Relaxed structures: CoCu5Al

Films of CoCu5Al with (100) faces were cut to different thicknesses. Each has the bulk's composition, and bare surfaces. The in-plane lattice was held at the bulk's, and all atoms relaxed.

CoCu5Al (I4mm), spin-polarized, relaxed in r2SCAN:
{"group": "I4mm", "cell": {"a": 2.59, "c": 24.7}, "sites": [["Al", "2a", 0, 0, 0.2861], ["Co", "2a", 0, 0, 0.1407], ["Cu", "2a", 0, 0, 0.4306], ["Cu", "2a", 0, 0, 0.57], ["Cu", "2a", 0, 0, 0.7134], ["Cu", "2a", 0, 0, 0.8591], ["Cu", "2a", 0, 0, 0]]}

The (100) surface of CoCu5Al (I4mm), 3.9 Å film, spin-polarized, relaxed in r2SCAN:
21
Lattice="24.7008 0 0 0 2.5896 0 0 0 15.5912" pbc="T T F"
Al 19.569 1.295 6.371
Cu 1.727 1.295 6.542
Cu 5.093 1.295 6.563
Cu 8.797 1.295 6.6
Cu 12.3 1.295 6.591
Cu 23.008 1.295 6.58
Co 15.957 1.295 6.736
Cu 0.031 0 7.796
Co 3.397 0 7.796
Al 6.931 0 7.796
Cu 10.562 0 7.796
Cu 14.055 0 7.796
Cu 17.871 0 7.796
Cu 21.26 0 7.796
Co 15.957 1.295 8.855
Cu 1.727 1.295 9.049
Cu 5.093 1.295 9.028
Cu 8.797 1.295 8.991
Cu 12.3 1.295 9
Cu 23.008 1.295 9.011
Al 19.569 1.295 9.22

The (100) surface of CoCu5Al (I4mm), 3.9 Å film, spin-polarized, relaxed in PBEsol:
21
Lattice="24.1352 0 0 0 2.5986 0 0 0 15.5912" pbc="T T F"
Cu 4.912 1.299 6.163
Al 19.231 1.299 6.397
Cu 2.13 1.299 6.513
Cu 8.141 1.299 6.601
Cu 11.756 1.299 6.619
Cu 22.818 1.299 6.605
Co 15.482 1.299 6.756
Cu 0.443 0 7.796
Co 3.718 0 7.796
Al 6.298 0 7.796
Cu 9.955 0 7.796
Cu 13.567 0 7.796
Cu 17.425 0 7.796
Cu 21.004 0 7.796
Co 15.482 1.299 8.835
Cu 8.141 1.299 8.99
Cu 11.756 1.299 8.972
Cu 22.818 1.299 8.986
Cu 2.13 1.299 9.078
Al 19.231 1.299 9.194
Cu 4.912 1.299 9.428

The (100) surface of CoCu5Al (I4mm), 5.2 Å film, spin-polarized, relaxed in r2SCAN (doubtful: the cells may differ in a second way, such as a distortion that only some of them made, so their differences needn't come from the stated change):
28
Lattice="24.7008 0 0 0 2.5896 0 0 0 16.8868" pbc="T T F"
Cu 9.129 1.295 6.248
Cu 4.803 1.295 6.36
Al 6.986 0 6.532
Al 19.427 1.295 6.528
Co 16.927 1.295 6.629
Cu 21.983 1.295 6.695
Cu 14.784 0 6.952
Cu 24.045 0 7.206
Cu 12.682 1.295 7.416
Cu 1.476 1.295 7.613
Cu 10.552 0 7.82
Co 3.586 0 8.097
Cu 18.184 0 8.36
Cu 20.694 0 8.37
Cu 5.833 1.295 8.527
Cu 8.344 1.295 8.517
Co 15.937 1.295 8.79
Cu 22.903 1.295 9.067
Cu 13.827 0 9.273
Cu 0.332 0 9.47
Cu 11.694 1.295 9.68
Cu 2.433 1.295 9.934
Cu 9.632 0 10.192
Co 4.576 0 10.258
Al 7.076 0 10.359
Al 19.336 1.295 10.355
Cu 17.153 0 10.527
Cu 21.479 0 10.638

The (100) surface of CoCu5Al (I4mm), 5.2 Å film, spin-polarized, relaxed in PBEsol (doubtful: the cells may differ in a second way, such as a distortion that only some of them made, so their differences needn't come from the stated change):
28
Lattice="24.1352 0 0 0 2.5986 0 0 0 16.8868" pbc="T T F"
Cu 8.904 1.299 6.344
Al 18.968 1.299 6.4
Cu 4.596 1.299 6.496
Co 16.501 1.299 6.539
Cu 21.528 1.299 6.601
Al 6.772 0 6.651
Cu 14.428 0 6.837
Cu 23.559 0 7.168
Cu 12.399 1.299 7.416
Cu 1.52 1.299 7.651
Cu 10.314 0 7.91
Cu 17.762 0 8.236
Co 3.528 0 8.273
Cu 20.235 0 8.254
Cu 8.167 1.299 8.632
Co 15.596 1.299 8.614
Cu 5.694 1.299 8.651
Cu 22.382 1.299 8.977
Cu 13.588 0 9.236
Cu 0.331 0 9.47
Cu 11.491 1.299 9.719
Cu 2.361 1.299 10.05
Al 18.84 1.299 10.236
Co 4.433 0 10.347
Cu 9.461 0 10.286
Cu 16.663 0 10.391
Al 6.9 0 10.487
Cu 20.972 0 10.543

The (100) surface of CoCu5Al (I4mm), 6.5 Å film, spin-polarized, relaxed in r2SCAN:
35
Lattice="24.7008 0 0 0 2.5896 0 0 0 18.1825" pbc="T T F"
Cu 4.729 1.295 6.071
Al 19.543 1.295 6.403
Cu 8.702 1.295 6.6
Cu 2.178 1.295 6.654
Cu 12.054 1.295 6.695
Cu 23.202 1.295 6.683
Co 15.813 1.295 6.85
Al 6.647 0 7.07
Cu 21.359 0 7.74
Cu 0.293 0 7.768
Cu 13.911 0 7.789
Cu 17.742 0 7.766
Co 3.893 0 7.937
Cu 10.314 0 7.875
Cu 2.003 1.295 9.091
Cu 5.774 1.295 9.091
Cu 8.318 1.295 9.091
Cu 12.148 1.295 9.091
Co 15.799 1.295 9.091
Al 19.565 1.295 9.091
Cu 23.194 1.295 9.091
Co 3.893 0 10.245
Cu 10.314 0 10.307
Cu 0.293 0 10.415
Cu 13.911 0 10.393
Cu 17.742 0 10.417
Cu 21.359 0 10.442
Al 6.647 0 11.113
Co 15.813 1.295 11.332
Cu 2.178 1.295 11.529
Cu 12.054 1.295 11.487
Cu 23.202 1.295 11.5
Cu 8.702 1.295 11.582
Al 19.543 1.295 11.78
Cu 4.729 1.295 12.112

The (100) surface of CoCu5Al (I4mm), 6.5 Å film, spin-polarized, relaxed in PBEsol:
35
Lattice="24.1352 0 0 0 2.5986 0 0 0 18.1825" pbc="T T F"
Cu 4.577 1.299 6.018
Al 19.08 1.299 6.379
Cu 8.488 1.299 6.575
Cu 2.138 1.299 6.659
Cu 11.775 1.299 6.688
Cu 22.707 1.299 6.671
Co 15.441 1.299 6.863
Al 6.448 0 7.067
Cu 20.886 0 7.721
Cu 0.318 0 7.789
Cu 13.592 0 7.793
Cu 17.319 0 7.787
Co 3.837 0 7.923
Cu 10.061 0 7.875
Cu 2.026 1.299 9.091
Cu 5.636 1.299 9.091
Cu 8.139 1.299 9.091
Cu 11.86 1.299 9.091
Co 15.423 1.299 9.091
Al 19.143 1.299 9.091
Cu 22.668 1.299 9.091
Co 3.837 0 10.259
Cu 10.061 0 10.307
Cu 0.318 0 10.394
Cu 13.592 0 10.389
Cu 17.319 0 10.396
Cu 20.886 0 10.461
Al 6.448 0 11.115
Co 15.441 1.299 11.32
Cu 2.138 1.299 11.524
Cu 11.775 1.299 11.495
Cu 22.707 1.299 11.512
Cu 8.488 1.299 11.607
Al 19.08 1.299 11.804
Cu 4.577 1.299 12.164
